Monoclinic FeCoPt5Ni3 from first principles

This crystal was modelled from Co2Pt5Ni3 (C2/m) by replacing 50% of the Co by Fe in an ordered pattern.

PBEsol: plane-wave DFT (VASP), gave the structure
PET-OMat-S: machine-learned potential, relaxed for itself
r2SCAN: meta-GGA DFT (VASP), at the PBEsol geometry
OFR2: meta-GGA DFT (VASP), at the PBEsol geometry

Computing times, on virtual CPUs of a shared AMD EPYC server
Method | k-points | One run
PBEsol (VASP) | 10×10×4 | not given
r2SCAN (VASP) | 10×10×4 | not given
OFR2 (VASP) | 10×10×4 | not given
PET-OMat-S | n/a | under 1 s on 1 CPU
PBEsol+DMFT (w2dynamics) | 10×10×4 | 19 min on 16 CPUs
One run is the wall time to compute the 10-atom cell from scratch, at fixed geometry with those k-points, plus any analysis of its bands, orbitals and charges, which differs between methods. DMFT's k-points and times are for primitive cells, which can have fewer atoms, and one run covers its bands and all the iterations of its loop.

OFR2 is an orbital-free form of r2SCAN, made for metals, which takes the density's Laplacian in place of the kinetic energy density. The density of states is a broadened average over interpolated bands, and can be 20% or more from the value at the Fermi level itself. The spins were started parallel, and another order may lie lower.

The crystal is monoclinic (Cm). Its primitive cell in fractional coordinates:
a, b, c = 4.495, 4.495, 8.399 Å; α, β, γ = 92.15°, 92.15°, 49.92°
Fe 0.3991 0.3991 0.2001
Co 0.6015 0.6015 0.7999
Ni 0.0012 0.0012 0.9977
Ni 0.1977 0.1977 0.6013
Ni 0.8005 0.8005 0.4009
Pt 0.4994 0.4994 0.5006
Pt 0.0989 0.0989 0.3
Pt 0.8999 0.8999 0.7004
Pt 0.3015 0.3015 0.9
Pt 0.7003 0.7003 0.0992

Property | Method and value
Formation energy (eV/atom) | PBEsol gives −0.132, PET-OMat-S gives −0.146
Spin moment per atom (μB) | PBEsol gives 0.88, r2SCAN gives 0.99, OFR2 gives 0.91
Volume per atom (Å³) | PBEsol gives 12.97, PET-OMat-S gives 13.28
Bulk modulus (GPa) | PET-OMat-S gives 175
Density of states within 0.4 eV of E_F (states/eV per atom) | PBEsol gives 1.19, r2SCAN gives 0.81, OFR2 gives 1.04

It has no band gap in PBEsol, and the states at the Fermi level are mainly Ni d and Pt d. Dynamical mean-field theory (PBEsol+DMFT in w2dynamics; U = 7.3 eV and J = 0.88 eV on Co d; U = 6.6 eV and J = 0.82 eV on Fe d; U = 8.5 eV and J = 0.93 eV on Ni d) describes the paramagnet at 600 K. Such results depend on U and J. The paramagnet is a metal whose carriers scatter off the localised d electrons of Fe, so no mass enhancement is given. It has unscreened d moments of up to 2.7 μB.

At 0 K, PET-OMat-S finds no imaginary vibration in a supercell of 80 atoms.